Computed properties of Hg5BeSe5Te (Pmm2)

This crystal was modelled from Cd5ZnSe5Te (Pmm2; itself made from CdSe by substitution) by replacing Cd by Hg, then replacing Zn by Be.

We optimised the atoms and lattice with plane-wave r2SCAN in VASP, keeping the symmetry. We then ran the hybrid HSE12 (VASP) on the result. For comparison we relaxed it with PBEsol (VASP).

Computing times, on virtual CPUs of a shared AMD EPYC server
Method | k-points | One run
r2SCAN (VASP) | 6×6×2 | 3.2 min on 8 CPUs
PBEsol (VASP) | 6×6×2 | 1.8 min on 2 CPUs
SCAN (VASP) | 6×6×2 | 25 min on 4 CPUs
HSE12 (VASP) | 3×3×1 | 2.4 min on 6 CPUs
One run is the wall time to compute the 12-atom cell from scratch, at fixed geometry with those k-points, plus any analysis of its bands, orbitals and charges, which differs between methods.

Spin-orbit coupling is left out of the properties listed below, though the crystal holds Hg and Te. HSE12 is a refit of the screened hybrid HSE06, with more exact exchange.

{"space_group": "Pmm2 (No. 25)", "abc_angstrom": [4.244, 4.282, 18.703], "angles": [90, 90, 90], "sites": [["Be", "1a", 0, 0, 0.6758], ["Se", "1b", 0, 0.5, 0.907], ["Se", "1c", 0.5, 0, 0.7335], ["Se", "1c", 0.5, 0, 0.4234], ["Se", "1b", 0, 0.5, 0.2512], ["Se", "1c", 0.5, 0, 0.0791], ["Hg", "1a", 0, 0, 0.9924], ["Hg", "1d", 0.5, 0.5, 0.8203], ["Hg", "1d", 0.5, 0.5, 0.5091], ["Hg", "1a", 0, 0, 0.3364], ["Hg", "1d", 0.5, 0.5, 0.1644], ["Te", "1b", 0, 0.5, 0.6073]]}

At 0 K, the machine-learned potential PET-OMAD-S finds a vibration that is very soft or unstable.

Property | r2SCAN | HSE12 | PBEsol
Band gap (eV) | 0.00 | 0.38 | 0.00
Formation energy (eV/atom) | −0.273 | n/a | −0.219
Volume per atom (Å³) | 28.32 | n/a | 27.68

It has no band gap in r2SCAN. GAM in the program VASP disagrees on the formation energy, giving −0.012 eV/atom.